Relaxed structures: MgCdZn4O6

In MgCdZn4O6, one Zn atom in 8 (site 4 of 4) was replaced by Al, Mn or Ga. All runs used one cell of 24 atoms, in which the atoms and the lattice relaxed.

MgCdZn4O6 (P1), relaxed in PBEsol:
24
Lattice="0.0235 -3.2825 5.2826 -0.024 -3.2825 -5.2826 8.6015 1.6419 0.0383" pbc="T T T"
O 1.852 -3.283 -4.624
Zn 1.813 -3.282 -2.639
Zn 7.717 -3.282 -2.602
Cd 4.828 -1.641 -2.634
O 0.949 -4.924 -1.964
O 0.949 -1.641 -1.964
O 3.62 -3.282 -1.943
O 6.871 -1.641 -1.927
Zn 0.939 -4.924 0.02
Zn 6.733 -4.923 0.049
Mg 3.766 -3.282 0.004
Zn 0.94 -1.641 0.02
Zn 6.733 -1.641 0.049
Mg 3.766 0 0.004
O 4.789 -4.924 0.453
O 4.789 -1.641 0.453
O 1.876 -3.283 0.659
O 7.651 -3.282 0.699
O 7.651 0 0.699
Zn 1.836 -3.282 2.643
Cd 4.852 -1.641 2.649
Zn 7.741 -3.282 2.68
O 3.644 -3.282 3.34
O 6.895 -1.641 3.356

Al substituting for Zn (site 4 of 4) in MgCdZn4O6 (P1), 1 in 8, relaxed in PBEsol:
24
Lattice="0.014 -3.2698 5.2761 -0.0151 -3.2715 -5.2771 8.6235 1.6368 0.0235" pbc="T T T"
Zn 1.816 -3.277 -2.638
Zn 7.72 -3.271 -2.624
Cd 4.874 -1.636 -2.64
O 0.95 -4.906 -1.977
O 3.599 -3.255 -1.958
O 6.928 -1.644 -1.907
O 0.965 -1.634 -1.803
Zn 0.897 -4.908 -0.021
Mg 3.786 -3.255 -0.014
Al 0.937 -1.636 0.01
Mg 3.782 -0.013 -0.026
Zn 6.732 -4.889 0.052
Zn 6.749 -1.653 0.055
O 4.779 -4.911 0.42
O 4.814 -1.628 0.437
O 1.802 -3.136 0.593
O 1.805 -0.138 0.594
O 7.855 0.002 0.623
O 7.704 -3.275 0.729
Zn 1.83 -3.264 2.636
Zn 7.734 -3.267 2.703
Cd 4.867 -1.627 2.654
O 3.617 -3.28 3.305
O 6.932 -1.623 3.368

Mn substituting for Zn (site 4 of 4) in MgCdZn4O6 (P1), 1 in 8, spin-polarized, relaxed in PBEsol:
24
Lattice="0.0244 -3.2882 5.298 -0.0252 -3.2879 -5.2978 8.624 1.6452 0.04" pbc="T T T"
O 1.877 -3.268 -4.633
Zn 1.826 -3.287 -2.648
Zn 7.727 -3.286 -2.592
Cd 4.837 -1.644 -2.641
O 0.951 -4.931 -1.974
O 0.943 -1.644 -1.998
O 3.63 -3.289 -1.944
O 6.885 -1.637 -1.927
Zn 0.944 -4.931 0.016
Zn 6.744 -4.929 0.048
Mg 3.786 -3.293 0.004
Mn 0.937 -1.643 0.025
Zn 6.737 -1.646 0.049
Mg 3.792 0.006 0.005
O 4.808 -4.928 0.46
O 4.796 -1.647 0.459
O 1.899 -3.307 0.667
O 7.674 -3.286 0.69
O 7.632 -0.001 0.722
Zn 1.852 -3.288 2.652
Zn 7.75 -3.288 2.674
Cd 4.866 -1.643 2.656
O 3.656 -3.286 3.356
O 6.913 -1.649 3.37

Ga substituting for Zn (site 4 of 4) in MgCdZn4O6 (P1), 1 in 8, relaxed in PBEsol:
24
Lattice="0.0178 -3.2833 5.3043 -0.0205 -3.2847 -5.3052 8.6325 1.6455 0.0311" pbc="T T T"
Cd 4.869 -1.642 -2.652
Zn 1.828 -3.298 -2.646
Zn 7.724 -3.282 -2.605
O 0.951 -4.926 -1.983
O 3.615 -3.272 -1.958
O 0.959 -1.64 -1.888
O 6.921 -1.641 -1.914
Zn 0.898 -4.928 -0.014
Zn 6.733 -4.904 0.05
Mg 3.801 -3.276 -0.014
Ga 0.932 -1.643 0.01
Mg 3.801 -0.005 -0.023
Zn 6.744 -1.66 0.051
O 4.788 -4.929 0.439
O 4.809 -1.637 0.447
O 1.841 -3.209 0.623
O 1.845 -0.079 0.623
O 7.696 -3.285 0.723
O 7.784 0.003 0.668
Zn 1.848 -3.269 2.658
Zn 7.732 -3.278 2.699
Cd 4.875 -1.633 2.66
O 3.64 -3.287 3.336
O 6.933 -1.634 3.39
